Relaxed structures: SrLaFeSnO6

In SrLaFeSnO6, every Sr atom was replaced by Ba or Pb. Each began in the structure of SrLaFeSnO6, and the atoms and the lattice relaxed within its symmetry.

SrLaFeSnO6 (Pc), spin-polarized, not the ground state, relaxed in PBEsol:
{"group": "Pc", "cell": {"a": 5.613, "b": 5.678, "c": 9.721, "beta": 125.07}, "sites": [["Fe", "2a", 0.7566, 0.2478, 0.2497], ["La", "2a", 0.5179, 0.2939, 0.5009], ["O", "2a", 0.0911, 0.2332, 0.4972], ["O", "2a", 0.44, 0.2734, 0.0042], ["O", "2a", 0.5092, 0.0473, 0.2944], ["O", "2a", 0.581, 0.4707, 0.7909], ["O", "2a", 0.9148, 0.0398, 0.7056], ["O", "2a", 0.9946, 0.4671, 0.2106], ["Sn", "2a", 0.2567, 0.2458, 0.7502], ["Sr", "2a", 0.9994, 0.2175, 0.0001]]}

SrLaFeSnO6 (Pc), spin-polarized, not the ground state, relaxed in r2SCAN+rVV10:
{"group": "Pc", "cell": {"a": 5.628, "b": 5.656, "c": 9.738, "beta": 125.16}, "sites": [["Fe", "2a", 0.7562, 0.2483, 0.2497], ["La", "2a", 0.5156, 0.2863, 0.5008], ["O", "2a", 0.0865, 0.2368, 0.4981], ["O", "2a", 0.4432, 0.269, 0.0032], ["O", "2a", 0.5103, 0.0423, 0.2918], ["O", "2a", 0.5744, 0.4733, 0.788], ["O", "2a", 0.9229, 0.0364, 0.7086], ["O", "2a", 0.9948, 0.4703, 0.2131], ["Sn", "2a", 0.2566, 0.2466, 0.7503], ["Sr", "2a", 0.0008, 0.2235, 0.0001]]}

SrLaFeSnO6 (Pc), spin-polarized, not the ground state, relaxed in CAM-B3LYP:
{"group": "Pc", "cell": {"a": 5.634, "b": 5.684, "c": 9.759, "beta": 125.13}, "sites": [["Fe", "2a", 0.7563, 0.2476, 0.2497], ["La", "2a", 0.5161, 0.2897, 0.5007], ["O", "2a", 0.0873, 0.2348, 0.4988], ["O", "2a", 0.4427, 0.2714, 0.0026], ["O", "2a", 0.5085, 0.0428, 0.292], ["O", "2a", 0.5744, 0.4717, 0.7878], ["O", "2a", 0.9221, 0.038, 0.7086], ["O", "2a", 0.9963, 0.4703, 0.2131], ["Sn", "2a", 0.2566, 0.246, 0.7503], ["Sr", "2a", 0.0008, 0.2219, 0.0002]]}

BaLaFeSnO6 (Pc), spin-polarized, not the ground state, relaxed in PBEsol:
{"group": "Pc", "cell": {"a": 5.693, "b": 5.731, "c": 9.823, "beta": 125.25}, "sites": [["Ba", "2a", 0.0054, 0.2406, 0.0003], ["Fe", "2a", 0.7567, 0.2458, 0.2496], ["La", "2a", 0.519, 0.2891, 0.5007], ["O", "2a", 0.0924, 0.2433, 0.4976], ["O", "2a", 0.4662, 0.2742, 0.0044], ["O", "2a", 0.5147, 0.0411, 0.2936], ["O", "2a", 0.5467, 0.4931, 0.7807], ["O", "2a", 0.9227, 0.0321, 0.707], ["O", "2a", 0.9812, 0.4907, 0.2206], ["Sn", "2a", 0.2562, 0.2428, 0.7494]]}

BaLaFeSnO6 (Pc), spin-polarized, not the ground state, relaxed in r2SCAN:
{"group": "Pc", "cell": {"a": 5.72, "b": 5.744, "c": 9.869, "beta": 125.3}, "sites": [["Ba", "2a", 0.0059, 0.2432, 0.0002], ["Fe", "2a", 0.7562, 0.2465, 0.2492], ["La", "2a", 0.5179, 0.2821, 0.5005], ["O", "2a", 0.0886, 0.2451, 0.4988], ["O", "2a", 0.4682, 0.271, 0.0033], ["O", "2a", 0.5158, 0.0347, 0.2905], ["O", "2a", 0.5406, 0.4967, 0.7793], ["O", "2a", 0.9323, 0.0281, 0.7105], ["O", "2a", 0.9795, 0.495, 0.2218], ["Sn", "2a", 0.2563, 0.2445, 0.7497]]}

BaLaFeSnO6 (Pc), spin-polarized, not the ground state, relaxed in r2SCAN+rVV10:
{"group": "Pc", "cell": {"a": 5.705, "b": 5.721, "c": 9.838, "beta": 125.33}, "sites": [["Ba", "2a", 0.0059, 0.2437, 0.0002], ["Fe", "2a", 0.7562, 0.2467, 0.2494], ["La", "2a", 0.5173, 0.2802, 0.5005], ["O", "2a", 0.0877, 0.2452, 0.4985], ["O", "2a", 0.4685, 0.2694, 0.0034], ["O", "2a", 0.5164, 0.0341, 0.2901], ["O", "2a", 0.5401, 0.4971, 0.7789], ["O", "2a", 0.9332, 0.0274, 0.7108], ["O", "2a", 0.9795, 0.495, 0.2222], ["Sn", "2a", 0.2563, 0.2446, 0.7497]]}

BaLaFeSnO6 (Pc), spin-polarized, not the ground state, relaxed in CAM-B3LYP:
{"group": "Pc", "cell": {"a": 5.714, "b": 5.746, "c": 9.87, "beta": 125.27}, "sites": [["Ba", "2a", 0.0058, 0.2422, 0.0002], ["Fe", "2a", 0.7562, 0.2461, 0.2491], ["La", "2a", 0.5178, 0.285, 0.5004], ["O", "2a", 0.0881, 0.2442, 0.4994], ["O", "2a", 0.4679, 0.2722, 0.0028], ["O", "2a", 0.5134, 0.0356, 0.2904], ["O", "2a", 0.5416, 0.494, 0.7786], ["O", "2a", 0.9313, 0.0301, 0.7107], ["O", "2a", 0.9827, 0.4933, 0.2225], ["Sn", "2a", 0.2564, 0.244, 0.7497]]}

PbLaFeSnO6 (Pc), spin-polarized, not the ground state, relaxed in PBEsol:
{"group": "Pc", "cell": {"a": 5.64, "b": 5.693, "c": 9.755, "beta": 125.12}, "sites": [["Fe", "2a", 0.7586, 0.2433, 0.2513], ["La", "2a", 0.5185, 0.2954, 0.5012], ["O", "2a", 0.0915, 0.2438, 0.4969], ["O", "2a", 0.4433, 0.2741, 0.0041], ["O", "2a", 0.5079, 0.0501, 0.2939], ["O", "2a", 0.576, 0.4718, 0.7889], ["O", "2a", 0.9139, 0.0381, 0.7048], ["O", "2a", 0.9932, 0.4718, 0.2118], ["Pb", "2a", 0.0021, 0.2339, 0.0013], ["Sn", "2a", 0.2563, 0.2414, 0.7495]]}

PbLaFeSnO6 (Pc), spin-polarized, not the ground state, relaxed in r2SCAN:
{"group": "Pc", "cell": {"a": 5.667, "b": 5.695, "c": 9.797, "beta": 125.19}, "sites": [["Fe", "2a", 0.7575, 0.244, 0.2507], ["La", "2a", 0.5165, 0.2884, 0.501], ["O", "2a", 0.0882, 0.2466, 0.4981], ["O", "2a", 0.446, 0.2717, 0.003], ["O", "2a", 0.5102, 0.0439, 0.2922], ["O", "2a", 0.5704, 0.4746, 0.7871], ["O", "2a", 0.9218, 0.0352, 0.7075], ["O", "2a", 0.9928, 0.4749, 0.2135], ["Pb", "2a", 0.0017, 0.2394, 0.0009], ["Sn", "2a", 0.2561, 0.2427, 0.7497]]}

PbLaFeSnO6 (Pc), spin-polarized, not the ground state, relaxed in r2SCAN+rVV10:
{"group": "Pc", "cell": {"a": 5.653, "b": 5.672, "c": 9.769, "beta": 125.21}, "sites": [["Fe", "2a", 0.7574, 0.2444, 0.2507], ["La", "2a", 0.516, 0.2869, 0.501], ["O", "2a", 0.0874, 0.2472, 0.498], ["O", "2a", 0.4463, 0.2704, 0.0032], ["O", "2a", 0.5109, 0.0432, 0.292], ["O", "2a", 0.5702, 0.4751, 0.7869], ["O", "2a", 0.9226, 0.0345, 0.7078], ["O", "2a", 0.9927, 0.4748, 0.2138], ["Pb", "2a", 0.0016, 0.2394, 0.0007], ["Sn", "2a", 0.2561, 0.243, 0.7497]]}

PbLaFeSnO6 (Pc), spin-polarized, not the ground state, relaxed in CAM-B3LYP:
{"group": "Pc", "cell": {"a": 5.663, "b": 5.702, "c": 9.796, "beta": 125.19}, "sites": [["Fe", "2a", 0.7574, 0.2429, 0.2506], ["La", "2a", 0.5167, 0.2903, 0.501], ["O", "2a", 0.088, 0.2461, 0.4986], ["O", "2a", 0.4467, 0.2726, 0.0025], ["O", "2a", 0.5083, 0.0441, 0.2919], ["O", "2a", 0.5696, 0.4737, 0.7866], ["O", "2a", 0.9219, 0.0365, 0.7082], ["O", "2a", 0.9941, 0.4752, 0.2139], ["Pb", "2a", 0.0022, 0.2407, 0.001], ["Sn", "2a", 0.2562, 0.2422, 0.7496]]}

BaLaFeSnO6 (Pc), held on the lattice of SrLaFeSnO6, spin-polarized, relaxed in HSE06:
{"group": "Pc", "cell": {"a": 5.623, "b": 5.675, "c": 9.743, "beta": 125.12}, "sites": [["Ba", "2a", 0.0054, 0.2424, 0.0004], ["Fe", "2a", 0.7565, 0.2461, 0.2498], ["La", "2a", 0.5174, 0.2845, 0.5006], ["O", "2a", 0.0873, 0.2442, 0.4986], ["O", "2a", 0.4683, 0.2708, 0.0031], ["O", "2a", 0.5143, 0.0371, 0.2908], ["O", "2a", 0.5428, 0.4938, 0.7779], ["O", "2a", 0.9292, 0.0304, 0.71], ["O", "2a", 0.9836, 0.4917, 0.223], ["Sn", "2a", 0.2563, 0.2438, 0.7497]]}

BaLaFeSnO6 (Pc), held on the lattice of SrLaFeSnO6, spin-polarized, relaxed in PBEsol:
{"group": "Pc", "cell": {"a": 5.613, "b": 5.678, "c": 9.721, "beta": 125.07}, "sites": [["Ba", "2a", 0.0051, 0.2408, 0.0004], ["Fe", "2a", 0.757, 0.2457, 0.25], ["La", "2a", 0.5176, 0.2887, 0.5007], ["O", "2a", 0.0891, 0.2428, 0.4972], ["O", "2a", 0.4686, 0.2716, 0.0044], ["O", "2a", 0.5137, 0.0426, 0.2928], ["O", "2a", 0.5468, 0.4915, 0.7782], ["O", "2a", 0.9217, 0.0328, 0.7075], ["O", "2a", 0.9854, 0.4884, 0.2231], ["Sn", "2a", 0.2562, 0.2424, 0.7495]]}

BaLaFeSnO6 (Pc), held on the lattice of SrLaFeSnO6, spin-polarized, relaxed in r2SCAN:
{"group": "Pc", "cell": {"a": 5.642, "b": 5.678, "c": 9.765, "beta": 125.15}, "sites": [["Ba", "2a", 0.0056, 0.2437, 0.0003], ["Fe", "2a", 0.7563, 0.2466, 0.2495], ["La", "2a", 0.5165, 0.2801, 0.5005], ["O", "2a", 0.0857, 0.2449, 0.4984], ["O", "2a", 0.4699, 0.2681, 0.0034], ["O", "2a", 0.5156, 0.0353, 0.2897], ["O", "2a", 0.5406, 0.4959, 0.7774], ["O", "2a", 0.9323, 0.028, 0.7111], ["O", "2a", 0.9822, 0.4932, 0.2237], ["Sn", "2a", 0.2563, 0.2444, 0.7497]]}

BaLaFeSnO6 (Pc), held on the lattice of SrLaFeSnO6, spin-polarized, relaxed in r2SCAN+rVV10:
{"group": "Pc", "cell": {"a": 5.628, "b": 5.656, "c": 9.739, "beta": 125.16}, "sites": [["Ba", "2a", 0.0057, 0.2442, 0.0003], ["Fe", "2a", 0.7564, 0.2468, 0.2496], ["La", "2a", 0.5161, 0.2783, 0.5006], ["O", "2a", 0.0849, 0.2451, 0.4982], ["O", "2a", 0.4702, 0.2666, 0.0035], ["O", "2a", 0.5163, 0.0347, 0.2893], ["O", "2a", 0.5401, 0.4965, 0.7772], ["O", "2a", 0.9333, 0.0272, 0.7115], ["O", "2a", 0.9819, 0.4934, 0.2239], ["Sn", "2a", 0.2563, 0.2446, 0.7497]]}

BaLaFeSnO6 (Pc), held on the lattice of SrLaFeSnO6, spin-polarized, relaxed in CAM-B3LYP:
{"group": "Pc", "cell": {"a": 5.634, "b": 5.684, "c": 9.759, "beta": 125.13}, "sites": [["Ba", "2a", 0.0056, 0.2426, 0.0003], ["Fe", "2a", 0.7564, 0.2462, 0.2495], ["La", "2a", 0.5164, 0.2832, 0.5004], ["O", "2a", 0.0851, 0.2441, 0.4989], ["O", "2a", 0.4698, 0.2694, 0.0029], ["O", "2a", 0.5132, 0.0364, 0.2896], ["O", "2a", 0.5416, 0.4932, 0.7766], ["O", "2a", 0.9312, 0.0301, 0.7113], ["O", "2a", 0.9856, 0.4915, 0.2244], ["Sn", "2a", 0.2563, 0.2439, 0.7498]]}
